Relaxed structures: CuMnP

A uniaxial stress strained CuMnP along [100]. Positive strain is tensile. Indices refer to the conventional cell of the ordered crystal (P4/nmm). The atoms and the rest of the lattice relaxed, so that the only stress is the imposed one.

CuMnP (P4/nmm), -2.4% uniaxial strain along [100], spin-polarized, relaxed in PBE (VASP):
{"group": "Pmmn", "origin": 2, "cell": {"a": 3.404, "b": 3.513, "c": 6.199}, "sites": [["Cu", "2a", 0.25, 0.25, 0.4984], ["Mn", "2b", 0.25, 0.75, 0.8606], ["P", "2b", 0.25, 0.75, 0.2227]]}

CuMnP (P4/nmm), -1.2% uniaxial strain along [100], spin-polarized, relaxed in PBE (VASP):
{"group": "Pmmn", "origin": 2, "cell": {"a": 3.446, "b": 3.5, "c": 6.184}, "sites": [["Cu", "2a", 0.25, 0.25, 0.4992], ["Mn", "2b", 0.25, 0.75, 0.8603], ["P", "2b", 0.25, 0.75, 0.2235]]}

CuMnP (P4/nmm), +1.2% uniaxial strain along [100], spin-polarized, relaxed in PBE (VASP):
{"group": "Pmmn", "origin": 2, "cell": {"a": 3.476, "b": 3.53, "c": 6.156}, "sites": [["Cu", "2a", 0.25, 0.25, 0.9994], ["Mn", "2b", 0.25, 0.75, 0.3599], ["P", "2b", 0.25, 0.75, 0.725]]}

CuMnP (P4/nmm), +2.4% uniaxial strain along [100], spin-polarized, relaxed in PBE (VASP):
{"group": "Pmmn", "origin": 2, "cell": {"a": 3.466, "b": 3.571, "c": 6.143}, "sites": [["Cu", "2a", 0.25, 0.25, 0.4988], ["Mn", "2b", 0.25, 0.75, 0.8597], ["P", "2b", 0.25, 0.75, 0.2258]]}

CuMnP (P4/nmm), +2.4% uniaxial strain along [100], other dimensions held, spin-polarized, relaxed in PBE (VASP):
{"group": "Pmmn", "origin": 2, "cell": {"a": 3.488, "b": 3.571, "c": 6.169}, "sites": [["Cu", "2a", 0.25, 0.25, 0.9991], ["Mn", "2b", 0.25, 0.75, 0.3599], ["P", "2b", 0.25, 0.75, 0.7261]]}
